Relaxed structures: Zr3CN2

Films of Zr3CN2 with (010) faces were cut to different thicknesses. Each has the bulk's composition, and bare surfaces. The in-plane lattice was held at the bulk's, and all atoms relaxed.

The (010) surface of Zr3CN2 (Immm), 4.6 Å film, relaxed in PBE (Quantum ESPRESSO):
12
Lattice="9.8504 0 0 0 3.2791 0 0 0 15.3134" pbc="T T F"
N 1.599 1.64 6.517
C 4.925 1.64 6.464
N 8.252 1.64 6.517
Zr 0 0 6.606
Zr 3.294 0 6.583
Zr 6.556 0 6.583
Zr 1.631 1.64 8.73
Zr 4.925 1.64 8.707
Zr 8.22 1.64 8.73
C 0 0 8.85
N 3.327 0 8.796
N 6.524 0 8.796

The (010) surface of Zr3CN2 (Immm), 6.9 Å film, relaxed in PBE (Quantum ESPRESSO):
18
Lattice="9.8504 0 0 0 3.2791 0 0 0 17.6267" pbc="T T F"
N 1.595 1.64 6.481
C 4.925 1.64 6.459
N 8.256 1.64 6.481
Zr 0 0 6.61
Zr 3.297 0 6.622
Zr 6.554 0 6.622
C 0 0 8.813
N 3.302 0 8.813
N 6.549 0 8.813
Zr 1.634 1.64 8.813
Zr 4.925 1.64 8.813
Zr 8.216 1.64 8.813
Zr 0 0 11.017
Zr 3.297 0 11.005
Zr 6.554 0 11.005
N 1.595 1.64 11.146
N 8.256 1.64 11.146
C 4.925 1.64 11.168

The (010) surface of Zr3CN2 (Immm), 9.3 Å film, relaxed in PBE (Quantum ESPRESSO):
24
Lattice="9.8504 0 0 0 3.2791 0 0 0 19.9401" pbc="T T F"
N 1.605 1.64 6.518
C 4.925 1.64 6.458
N 8.245 1.64 6.518
Zr 0 0 6.627
Zr 3.297 0 6.607
Zr 6.553 0 6.607
N 3.296 0 8.728
N 6.555 0 8.728
C 0 0 8.775
Zr 4.925 1.64 8.844
Zr 1.619 1.64 8.872
Zr 8.232 1.64 8.872
Zr 0 0 11.096
Zr 3.307 0 11.068
Zr 6.544 0 11.068
N 1.63 1.64 11.212
C 4.925 1.64 11.165
N 8.221 1.64 11.212
Zr 1.628 1.64 13.333
Zr 4.925 1.64 13.313
Zr 8.222 1.64 13.333
N 3.32 0 13.422
N 6.53 0 13.422
C 0 0 13.482
